Monoclinic FeCoNi4B6 from first principles

FeCoNi4B6 was modelled from CoNi2B3 (Amm2; itself made from NiB by substitution) by rearranging the Co and Ni atoms into a pattern of space group C2/m, then replacing 50% of the Co by Fe in an ordered pattern.

PBE: plane-wave DFT, gave the structure
PET-OMat-S: machine-learned potential, relaxed for itself
r2SCAN: meta-GGA DFT, at the PBE geometry

Computing times, on virtual CPUs of a shared Intel Xeon (Granite Rapids) server
Method | k-points | One run
PBE | 4×12×12 | 1.8 min on 16 CPUs
r2SCAN | 4×12×12 | 4.3 min on 8 CPUs
PET-OMat-S | n/a | under 1 s on 1 CPU
One run is the wall time to compute the 12-atom cell from scratch, at fixed geometry with those k-points, plus any analysis of its bands, orbitals and charges, which differs between methods.

Bulk FeCoNi4B6 was computed with parallel spins. At its relaxed geometry under PBE, the lower of two antiparallel starts ends within 15 meV per magnetic atom, so the true order is left open.

The crystal is monoclinic (Cm). Its primitive cell in POSCAR format:
FeCoNi4B6
1.0
0 9.0146 -0.0039
-1.4544 -0.0016 3.6593
1.4544 -0.0016 3.6593
B Fe Ni Co
6 1 4 1
Direct
0.3358 0.4262 0.4262
0.4974 0.5711 0.5711
0.9985 0.4318 0.4318
0.1686 0.5662 0.5662
0.6653 0.4317 0.4317
0.8335 0.566 0.566
0.3315 0.1388 0.1388
0.6657 0.1458 0.1458
0.0011 0.146 0.146
0.165 0.8535 0.8535
0.8325 0.8509 0.8509
0.5035 0.8604 0.8604

Property | Method and value
Formation energy (eV/atom) | PBE gives −0.294, PET-OMat-S gives −0.270
Spin moment per atom (μB) | PBE gives 0.05, r2SCAN gives 0.11
Volume per atom (Å³) | PBE gives 8.00, PET-OMat-S gives 7.95
Bulk modulus (GPa) | PET-OMat-S gives 267

It has no band gap in PBE.

At 0 K, PET-OMat-S finds no imaginary vibration in a supercell of 48 atoms.